Relaxed structures: Ti5Pt3Ni2Ge5

Hydrostatic pressure was applied to Ti5Pt3Ni2Ge5. The atoms and the lattice relaxed at each pressure.

Ti5Pt3Ni2Ge5 (C2), relaxed in HSE06 (VASP):
{"group": "C2", "cell": {"a": 12.975, "b": 5.8, "c": 9.167, "beta": 134.77}, "sites": [["Ge", "2a", 0, 0.4865, 0], ["Ge", "4c", 0.1082, 0.0003, 0.8111], ["Ge", "4c", 0.2034, 0.507, 0.6097], ["Ni", "4c", 0.199, 0.2502, 0.0977], ["Pt", "2b", 0, 0.2497, 0.5], ["Pt", "4c", 0.098, 0.75, 0.298], ["Ti", "2a", 0, 0.0131, 0], ["Ti", "4c", 0.1086, 0.4996, 0.8111], ["Ti", "4c", 0.2037, 0.9932, 0.6096]]}

Ti5Pt3Ni2Ge5 (C2), relaxed in PBEsol (Quantum ESPRESSO):
{"group": "C2", "cell": {"a": 12.926, "b": 5.794, "c": 9.133, "beta": 134.69}, "sites": [["Ge", "2a", 0, 0.4856, 0], ["Ge", "4c", 0.1088, 0.0003, 0.8118], ["Ge", "4c", 0.2038, 0.5077, 0.6106], ["Ni", "4c", 0.1989, 0.2503, 0.0974], ["Pt", "2b", 0, 0.2494, 0.5], ["Pt", "4c", 0.0979, 0.75, 0.298], ["Ti", "2a", 0, 0.013, 0], ["Ti", "4c", 0.1086, 0.4996, 0.811], ["Ti", "4c", 0.2038, 0.9932, 0.6098]]}

Ti5Pt3Ni2Ge5 (C2), relaxed in SOGGA (VASP):
{"group": "C2", "cell": {"a": 12.898, "b": 5.781, "c": 9.112, "beta": 134.68}, "sites": [["Ge", "2a", 0, 0.4859, 0], ["Ge", "4c", 0.1086, 0.0003, 0.8116], ["Ge", "4c", 0.2037, 0.5075, 0.6104], ["Ni", "4c", 0.1989, 0.2503, 0.0974], ["Pt", "2b", 0, 0.2495, 0.5], ["Pt", "4c", 0.0979, 0.75, 0.2981], ["Ti", "2a", 0, 0.0131, 0], ["Ti", "4c", 0.1087, 0.4996, 0.8112], ["Ti", "4c", 0.2038, 0.9931, 0.6099]]}

Ti5Pt3Ni2Ge5 (C2), at 5 GPa, relaxed in HSE06 (VASP):
{"group": "C2", "cell": {"a": 12.851, "b": 5.746, "c": 9.078, "beta": 134.73}, "sites": [["Ge", "2a", 0, 0.4864, 0], ["Ge", "4c", 0.1083, 0.0003, 0.8113], ["Ge", "4c", 0.2035, 0.5072, 0.61], ["Ni", "4c", 0.1989, 0.2502, 0.0975], ["Pt", "2b", 0, 0.2497, 0.5], ["Pt", "4c", 0.0979, 0.75, 0.298], ["Ti", "2a", 0, 0.0138, 0], ["Ti", "4c", 0.109, 0.4996, 0.8117], ["Ti", "4c", 0.2039, 0.9928, 0.6102]]}

Ti5Pt3Ni2Ge5 (C2), at 5 GPa, relaxed in PBEsol (Quantum ESPRESSO):
{"group": "C2", "cell": {"a": 12.801, "b": 5.739, "c": 9.043, "beta": 134.65}, "sites": [["Ge", "2a", 0, 0.4855, 0], ["Ge", "4c", 0.1089, 0.0003, 0.8119], ["Ge", "4c", 0.2039, 0.5078, 0.6108], ["Ni", "4c", 0.1988, 0.2504, 0.0973], ["Pt", "2b", 0, 0.2493, 0.5], ["Pt", "4c", 0.0978, 0.7499, 0.298], ["Ti", "2a", 0, 0.0137, 0], ["Ti", "4c", 0.109, 0.4996, 0.8116], ["Ti", "4c", 0.204, 0.9928, 0.6104]]}

Ti5Pt3Ni2Ge5 (C2), at 5 GPa, relaxed in r2SCAN (VASP):
{"group": "C2", "cell": {"a": 12.875, "b": 5.772, "c": 9.096, "beta": 134.67}, "sites": [["Ge", "2a", 0, 0.4857, 0], ["Ge", "4c", 0.1087, 0.0003, 0.8117], ["Ge", "4c", 0.2037, 0.5077, 0.6105], ["Ni", "4c", 0.1988, 0.2503, 0.0973], ["Pt", "2b", 0, 0.2495, 0.5], ["Pt", "4c", 0.0979, 0.75, 0.298], ["Ti", "2a", 0, 0.0139, 0], ["Ti", "4c", 0.1091, 0.4996, 0.8117], ["Ti", "4c", 0.204, 0.9927, 0.6104]]}

Ti5Pt3Ni2Ge5 (C2), at 5 GPa, relaxed in SOGGA (VASP):
{"group": "C2", "cell": {"a": 12.774, "b": 5.727, "c": 9.024, "beta": 134.64}, "sites": [["Ge", "2a", 0, 0.4858, 0], ["Ge", "4c", 0.1087, 0.0003, 0.8117], ["Ge", "4c", 0.2038, 0.5076, 0.6107], ["Ni", "4c", 0.1988, 0.2503, 0.0973], ["Pt", "2b", 0, 0.2495, 0.5], ["Pt", "4c", 0.0978, 0.7499, 0.2981], ["Ti", "2a", 0, 0.0138, 0], ["Ti", "4c", 0.1091, 0.4996, 0.8117], ["Ti", "4c", 0.204, 0.9927, 0.6105]]}

Ti5Pt3Ni2Ge5 (C2), at 10 GPa, relaxed in HSE06 (VASP):
{"group": "C2", "cell": {"a": 12.741, "b": 5.699, "c": 9.0, "beta": 134.69}, "sites": [["Ge", "2a", 0, 0.4862, 0], ["Ge", "4c", 0.1084, 0.0003, 0.8114], ["Ge", "4c", 0.2036, 0.5072, 0.6102], ["Ni", "4c", 0.1989, 0.2502, 0.0974], ["Pt", "2b", 0, 0.2497, 0.5], ["Pt", "4c", 0.0979, 0.7499, 0.298], ["Ti", "2a", 0, 0.0143, 0], ["Ti", "4c", 0.1094, 0.4996, 0.8121], ["Ti", "4c", 0.2041, 0.9925, 0.6107]]}

Ti5Pt3Ni2Ge5 (C2), at 10 GPa, relaxed in PBEsol (Quantum ESPRESSO):
{"group": "C2", "cell": {"a": 12.689, "b": 5.69, "c": 8.964, "beta": 134.61}, "sites": [["Ge", "2a", 0, 0.4854, 0], ["Ge", "4c", 0.109, 0.0003, 0.812], ["Ge", "4c", 0.204, 0.5078, 0.611], ["Ni", "4c", 0.1987, 0.2504, 0.0971], ["Pt", "2b", 0, 0.2493, 0.5], ["Pt", "4c", 0.0978, 0.7499, 0.298], ["Ti", "2a", 0, 0.0142, 0], ["Ti", "4c", 0.1094, 0.4996, 0.812], ["Ti", "4c", 0.2042, 0.9925, 0.6109]]}

Ti5Pt3Ni2Ge5 (C2), at 10 GPa, relaxed in r2SCAN (VASP):
{"group": "C2", "cell": {"a": 12.763, "b": 5.723, "c": 9.016, "beta": 134.63}, "sites": [["Ge", "2a", 0, 0.4856, 0], ["Ge", "4c", 0.1087, 0.0004, 0.8118], ["Ge", "4c", 0.2038, 0.5077, 0.6108], ["Ni", "4c", 0.1988, 0.2503, 0.0972], ["Pt", "2b", 0, 0.2495, 0.5], ["Pt", "4c", 0.0978, 0.7499, 0.298], ["Ti", "2a", 0, 0.0145, 0], ["Ti", "4c", 0.1095, 0.4996, 0.8122], ["Ti", "4c", 0.2042, 0.9923, 0.6109]]}

Ti5Pt3Ni2Ge5 (C2), at 10 GPa, relaxed in SOGGA (VASP):
{"group": "C2", "cell": {"a": 12.665, "b": 5.679, "c": 8.947, "beta": 134.6}, "sites": [["Ge", "2a", 0, 0.4856, 0], ["Ge", "4c", 0.1088, 0.0003, 0.8119], ["Ge", "4c", 0.204, 0.5077, 0.6109], ["Ni", "4c", 0.1987, 0.2503, 0.0971], ["Pt", "2b", 0, 0.2495, 0.5], ["Pt", "4c", 0.0978, 0.7499, 0.2981], ["Ti", "2a", 0, 0.0143, 0], ["Ti", "4c", 0.1095, 0.4996, 0.8122], ["Ti", "4c", 0.2042, 0.9924, 0.611]]}

Ti5Pt3Ni2Ge5 (C2), at 15 GPa, relaxed in HSE06 (VASP):
{"group": "C2", "cell": {"a": 12.642, "b": 5.656, "c": 8.929, "beta": 134.65}, "sites": [["Ge", "2a", 0, 0.4861, 0], ["Ge", "4c", 0.1085, 0.0004, 0.8115], ["Ge", "4c", 0.2038, 0.5073, 0.6105], ["Ni", "4c", 0.1988, 0.2503, 0.0972], ["Pt", "2b", 0, 0.2497, 0.5], ["Pt", "4c", 0.0978, 0.7499, 0.298], ["Ti", "2a", 0, 0.0148, 0], ["Ti", "4c", 0.1097, 0.4997, 0.8125], ["Ti", "4c", 0.2042, 0.9922, 0.6111]]}

Ti5Pt3Ni2Ge5 (C2), at 15 GPa, relaxed in PBEsol (Quantum ESPRESSO):
{"group": "C2", "cell": {"a": 12.59, "b": 5.647, "c": 8.893, "beta": 134.57}, "sites": [["Ge", "2a", 0, 0.4853, 0], ["Ge", "4c", 0.1091, 0.0004, 0.8122], ["Ge", "4c", 0.2041, 0.5079, 0.6113], ["Ni", "4c", 0.1987, 0.2504, 0.097], ["Pt", "2b", 0, 0.2494, 0.5], ["Pt", "4c", 0.0977, 0.7499, 0.298], ["Ti", "2a", 0, 0.0147, 0], ["Ti", "4c", 0.1097, 0.4996, 0.8124], ["Ti", "4c", 0.2044, 0.9922, 0.6113]]}

Ti5Pt3Ni2Ge5 (C2), at 15 GPa, relaxed in r2SCAN (VASP):
{"group": "C2", "cell": {"a": 12.662, "b": 5.679, "c": 8.945, "beta": 134.6}, "sites": [["Ge", "2a", 0, 0.4855, 0], ["Ge", "4c", 0.1088, 0.0004, 0.8119], ["Ge", "4c", 0.2039, 0.5078, 0.611], ["Ni", "4c", 0.1987, 0.2503, 0.0971], ["Pt", "2b", 0, 0.2495, 0.5], ["Pt", "4c", 0.0978, 0.7499, 0.298], ["Ti", "2a", 0, 0.015, 0], ["Ti", "4c", 0.1098, 0.4996, 0.8126], ["Ti", "4c", 0.2044, 0.992, 0.6114]]}

Ti5Pt3Ni2Ge5 (C2), at 15 GPa, relaxed in SOGGA (VASP):
{"group": "C2", "cell": {"a": 12.567, "b": 5.637, "c": 8.877, "beta": 134.56}, "sites": [["Ge", "2a", 0, 0.4855, 0], ["Ge", "4c", 0.1089, 0.0003, 0.812], ["Ge", "4c", 0.2041, 0.5078, 0.6112], ["Ni", "4c", 0.1987, 0.2504, 0.097], ["Pt", "2b", 0, 0.2495, 0.5], ["Pt", "4c", 0.0977, 0.7499, 0.2981], ["Ti", "2a", 0, 0.0148, 0], ["Ti", "4c", 0.1098, 0.4996, 0.8125], ["Ti", "4c", 0.2044, 0.9921, 0.6114]]}
